Relaxed structures: BaMgS2

In BaMgS2, every S atom was replaced by O or Te. Each began in the structure of BaMgS2, and the atoms and the lattice relaxed within its symmetry.

BaMgS2 (Pnma), relaxed in r2SCAN:
{"group": "Pnma", "cell": {"a": 7.246, "b": 4.139, "c": 14.087}, "sites": [["Ba", "4c", 0.1912, 0.25, 0.8697], ["Mg", "4c", 0.2136, 0.75, 0.6346], ["S", "4c", 0.0476, 0.25, 0.2585], ["S", "4c", 0.2422, 0.75, 0.0428]]}

BaMgS2 (Pnma), relaxed in PBEsol:
{"group": "Pnma", "cell": {"a": 7.14, "b": 4.104, "c": 13.832}, "sites": [["Ba", "4c", 0.1685, 0.25, 0.8668], ["Mg", "4c", 0.1862, 0.75, 0.6288], ["S", "4c", 0.0718, 0.25, 0.2577], ["S", "4c", 0.2485, 0.25, 0.5368]]}

BaMgO2 (Cmcm), relaxed in PBEsol:
{"group": "Cmcm", "cell": {"a": 3.465, "b": 11.98, "c": 5.955}, "sites": [["Ba", "4c", 0, 0.1271, 0.75], ["Mg", "4c", 0, 0.394, 0.75], ["O", "4b", 0, 0.5, 0], ["O", "4c", 0, 0.1923, 0.25]]}

BaMgTe2 (Pnma), relaxed in PBEsol:
{"group": "Pnma", "cell": {"a": 8.107, "b": 4.565, "c": 15.323}, "sites": [["Ba", "4c", 0.1562, 0.25, 0.8619], ["Mg", "4c", 0.2033, 0.75, 0.626], ["Te", "4c", 0.0705, 0.25, 0.2663], ["Te", "4c", 0.234, 0.75, 0.0296]]}
